Relaxed structures: LuNiBi

Biaxial strain was applied to LuNiBi in the (001) plane. Positive strain is tensile. The atoms and the rest of the lattice relaxed, so that the only stress is the imposed one.

LuNiBi (F-43m), -0.5% biaxial strain in the (001) plane, relaxed in PBEsol (GPAW):
{"group": "I-4m2", "cell": {"a": 4.435, "c": 6.321}, "sites": [["Bi", "2a", 0, 0, 0], ["Lu", "2b", 0, 0, 0.5], ["Ni", "2c", 0, 0.5, 0.25]]}

LuNiBi (F-43m), -0.5% biaxial strain in the (001) plane, relaxed in PBE (VASP):
{"group": "I-4m2", "cell": {"a": 4.517, "c": 6.438}, "sites": [["Bi", "2a", 0, 0, 0], ["Lu", "2b", 0, 0, 0.5], ["Ni", "2c", 0, 0.5, 0.25]]}

LuNiBi (F-43m), -1% biaxial strain in the (001) plane, relaxed in PBEsol (GPAW):
{"group": "I-4m2", "cell": {"a": 4.413, "c": 6.338}, "sites": [["Bi", "2a", 0, 0, 0], ["Lu", "2b", 0, 0, 0.5], ["Ni", "2c", 0, 0.5, 0.25]]}

LuNiBi (F-43m), -1% biaxial strain in the (001) plane, relaxed in PBE (VASP):
{"group": "I-4m2", "cell": {"a": 4.495, "c": 6.456}, "sites": [["Bi", "2a", 0, 0, 0], ["Lu", "2b", 0, 0, 0.5], ["Ni", "2c", 0, 0.5, 0.25]]}

LuNiBi (F-43m), -1.5% biaxial strain in the (001) plane, relaxed in PBEsol (GPAW):
{"group": "I-4m2", "cell": {"a": 4.391, "c": 6.356}, "sites": [["Bi", "2a", 0, 0, 0], ["Lu", "2b", 0, 0, 0.5], ["Ni", "2c", 0, 0.5, 0.25]]}

LuNiBi (F-43m), -1.5% biaxial strain in the (001) plane, relaxed in PBE (VASP):
{"group": "I-4m2", "cell": {"a": 4.472, "c": 6.472}, "sites": [["Bi", "2a", 0, 0, 0], ["Lu", "2b", 0, 0, 0.5], ["Ni", "2c", 0, 0.5, 0.25]]}

LuNiBi (F-43m), -1.5% biaxial strain in the (001) plane, relaxed in r2SCAN (VASP):
{"group": "I-4m2", "cell": {"a": 4.43, "c": 6.412}, "sites": [["Bi", "2a", 0, 0, 0], ["Lu", "2b", 0, 0, 0.5], ["Ni", "2c", 0, 0.5, 0.25]]}

LuNiBi (F-43m), -1.5% biaxial strain in the (001) plane, other dimensions held, relaxed in PBEsol (GPAW):
{"group": "I-4m2", "cell": {"a": 4.391, "c": 6.304}, "sites": [["Bi", "2a", 0, 0, 0], ["Lu", "2b", 0, 0, 0.5], ["Ni", "2c", 0, 0.5, 0.25]]}

LuNiBi (F-43m), -1.5% biaxial strain in the (001) plane, other dimensions held, relaxed in PBE (VASP):
{"group": "I-4m2", "cell": {"a": 4.472, "c": 6.421}, "sites": [["Bi", "2a", 0, 0, 0], ["Lu", "2b", 0, 0, 0.5], ["Ni", "2c", 0, 0.5, 0.25]]}
